Relaxed structures: Hf2Ru2AsP

In Hf2Ru2AsP, every Hf atom was replaced by Sc, Ti or Zr. Each began in the structure of Hf2Ru2AsP, and the atoms and the lattice relaxed within its symmetry.

Ti2Ru2AsP (P-6), held on the lattice of Hf2Ru2AsP, relaxed in LDA (Quantum ESPRESSO):
{"group": "P-6", "cell": {"a": 6.368, "c": 7.673}, "sites": [["As", "1f", "2/3", "1/3", 0.5], ["As", "2g", 0, 0, 0.2498], ["P", "1c", "1/3", "2/3", 0], ["P", "1d", "1/3", "2/3", 0.5], ["P", "1e", "2/3", "1/3", 0], ["Ru", "3j", 0.0014, 0.2584, 0], ["Ru", "3k", 0.0136, 0.2608, 0.5], ["Ti", "6l", 0.0119, 0.5825, 0.2461]]}
